Relaxed structures: CaLa3Se4

One point defect at a time was put into CaLa3Se4: Ca vacancy; Se vacancy (next to 6 La); Ca-on-Se antisite (next to 6 La). The perfect cell has 32 atoms. Its lattice was held, and the atoms relaxed.

CaLa3Se4 (Pm-3m), relaxed in r2SCAN:
{"group": "Pm-3m", "cell": {"a": 6.078}, "sites": [["Ca", "1a", 0, 0, 0], ["La", "3c", 0, 0.5, 0.5], ["Se", "1b", 0.5, 0.5, 0.5], ["Se", "3d", 0, 0, 0.5]]}

CaLa3Se4 (Pm-3m), relaxed in PBEsol:
{"group": "Pm-3m", "cell": {"a": 5.994}, "sites": [["Ca", "1a", 0, 0, 0], ["La", "3c", 0, 0.5, 0.5], ["Se", "1b", 0.5, 0.5, 0.5], ["Se", "3d", 0, 0, 0.5]]}

A neutral Ca vacancy in CaLa3Se4 (Pm-3m), 32-atom cell, relaxed in r2SCAN:
{"group": "Im-3m", "cell": {"a": 12.156}, "sites": [["Ca", "6b", 0, 0, 0.5], ["La", "24h", 0, 0.2484, 0.2484], ["Se", "8c", 0.25, 0.25, 0.25], ["Se", "12d", 0, 0.25, 0.5], ["Se", "12e", 0, 0, 0.2585]]}

A neutral Ca vacancy in CaLa3Se4 (Pm-3m), 32-atom cell, relaxed in PBEsol:
{"group": "Im-3m", "cell": {"a": 11.988}, "sites": [["Ca", "6b", 0, 0, 0.5], ["La", "24h", 0, 0.2488, 0.2488], ["Se", "8c", 0.25, 0.25, 0.25], ["Se", "12d", 0, 0.25, 0.5], ["Se", "12e", 0, 0, 0.2566]]}

A neutral Se vacancy (next to 6 La) in CaLa3Se4 (Pm-3m), 32-atom cell, relaxed in r2SCAN:
{"group": "Im-3m", "cell": {"a": 12.156}, "sites": [["Ca", "8c", 0.25, 0.25, 0.25], ["La", "12d", 0, 0.25, 0.5], ["La", "12e", 0, 0, 0.2535], ["Se", "6b", 0, 0, 0.5], ["Se", "24h", 0, 0.2495, 0.2495]]}

A neutral Se vacancy (next to 6 La) in CaLa3Se4 (Pm-3m), 32-atom cell, relaxed in PBEsol:
{"group": "Im-3m", "cell": {"a": 11.988}, "sites": [["Ca", "8c", 0.25, 0.25, 0.25], ["La", "12d", 0, 0.25, 0.5], ["La", "12e", 0, 0, 0.2536], ["Se", "6b", 0, 0, 0.5], ["Se", "24h", 0, 0.2495, 0.2495]]}

A neutral Ca-on-Se antisite (next to 6 La) in CaLa3Se4 (Pm-3m), 32-atom cell, relaxed in r2SCAN:
{"group": "Im-3m", "cell": {"a": 12.156}, "sites": [["Ca", "2a", 0, 0, 0], ["Ca", "8c", 0.25, 0.25, 0.25], ["La", "12d", 0, 0.25, 0.5], ["La", "12e", 0, 0, 0.2594], ["Se", "6b", 0, 0, 0.5], ["Se", "24h", 0, 0.2516, 0.2516]]}

A neutral Ca-on-Se antisite (next to 6 La) in CaLa3Se4 (Pm-3m), 32-atom cell, relaxed in PBEsol:
{"group": "Im-3m", "cell": {"a": 11.988}, "sites": [["Ca", "2a", 0, 0, 0], ["Ca", "8c", 0.25, 0.25, 0.25], ["La", "12d", 0, 0.25, 0.5], ["La", "12e", 0, 0, 0.2618], ["Se", "6b", 0, 0, 0.5], ["Se", "24h", 0, 0.2508, 0.2508]]}
